Relaxed structures: SnSCNF

One point defect at a time was put into SnSCNF: S vacancy; Sn vacancy. The perfect cell has 40 atoms. Its lattice was held, and the atoms relaxed.

SnSCNF (Pnma), relaxed in rVV10 (our DFT code):
{"group": "Pnma", "cell": {"a": 7.801, "b": 4.323, "c": 11.669}, "sites": [["C", "4c", 0.0626, 0.75, 0.3873], ["F", "4c", 0.0864, 0.75, 0.0225], ["N", "4c", 0.176, 0.75, 0.4545], ["S", "4c", 0.0877, 0.25, 0.7106], ["Sn", "4c", 0.1369, 0.25, 0.1045]]}

SnSCNF (Pnma), relaxed in LDA (CP2K):
{"group": "Pnma", "cell": {"a": 7.459, "b": 4.242, "c": 11.457}, "sites": [["C", "4c", 0.0588, 0.75, 0.3913], ["F", "4c", 0.0825, 0.75, 0.0265], ["N", "4c", 0.1761, 0.75, 0.4606], ["S", "4c", 0.0935, 0.25, 0.7085], ["Sn", "4c", 0.1364, 0.25, 0.1067]]}

A neutral S vacancy in SnSCNF (Pnma), 40-atom cell, relaxed in rVV10 (our DFT code):
39
Lattice="0 -8.645 0 7.8013 -4.3225 0 0 4.3225 11.6691" pbc="T T T"
F 6.877 -7.592 0.143
F 7.216 -11.886 0.548
N 2.494 -3.253 0.521
N 2.789 -7.469 0.764
Sn 6.63 -9.794 1.212
C 3.814 -7.118 1.231
Sn 6.398 -5.605 1.184
C 3.37 -3.259 1.312
S 4.539 -3.267 2.458
S 0.679 -3.232 3.315
S 0.679 -7.558 3.398
C 7.308 -7.568 4.46
C 7.299 -3.239 4.53
Sn 2.831 -5.418 4.558
Sn 2.827 -1.104 4.569
N 6.425 -7.578 5.245
N 6.402 -3.244 5.3
F 3.327 -7.571 5.416
F 3.208 -3.245 5.551
F 4.557 -5.395 6.103
F 4.553 -1.101 6.107
N 1.382 -5.454 6.28
N 1.36 -1.051 6.271
Sn 4.989 -7.571 6.999
Sn 4.954 -3.25 7.038
C 0.527 -5.405 7.095
C 0.511 -1.097 7.094
S 7.188 -5.476 8.28
S 7.195 -1.02 8.274
S 3.127 -1.05 9.219
S 3.161 -5.43 9.269
C 4.403 -0.92 10.225
C 4.406 -5.566 10.319
Sn 0.991 1.087 10.481
Sn 1.163 -3.324 10.78
N 5.37 -0.814 10.903
N 5.346 -5.682 11.028
F 0.627 -1.049 11.561
F 0.614 3.179 11.587

A neutral S vacancy in SnSCNF (Pnma), 40-atom cell, relaxed in LDA (CP2K):
39
Lattice="0 -8.4834 0 7.4588 -4.2417 0 0 4.2417 11.4571" pbc="T T T"
F 6.541 -7.457 0.128
N 2.334 -3.177 0.468
F 6.995 -11.658 0.623
N 2.708 -7.281 0.623
C 3.718 -6.83 1.014
Sn 6.371 -9.64 1.191
Sn 5.934 -5.6 1.204
C 3.216 -3.211 1.248
S 4.374 -3.258 2.37
S 0.72 -3.195 3.308
S 0.693 -7.416 3.359
C 7.047 -7.441 4.459
Sn 2.712 -5.322 4.477
C 7.017 -3.178 4.5
Sn 2.723 -1.088 4.48
F 3.191 -7.437 5.335
N 6.18 -7.439 5.259
N 6.136 -3.186 5.288
F 3.111 -3.192 5.418
F 4.34 -5.299 6.045
F 4.342 -1.084 6.044
N 1.312 -5.336 6.115
N 1.297 -1.056 6.092
Sn 4.772 -7.428 6.922
C 0.47 -5.291 6.942
Sn 4.745 -3.193 6.947
C 0.463 -1.091 6.928
S 6.837 -5.375 8.118
S 6.834 -0.993 8.124
S 2.99 -5.328 9.114
S 2.943 -1.008 9.056
C 4.188 -0.848 10.052
C 4.199 -5.494 10.167
Sn 0.927 1.104 10.259
Sn 1.053 -3.316 10.535
N 5.147 -0.718 10.742
N 5.127 -5.639 10.883
F 0.583 -1.022 11.302
F 0.594 3.126 11.299
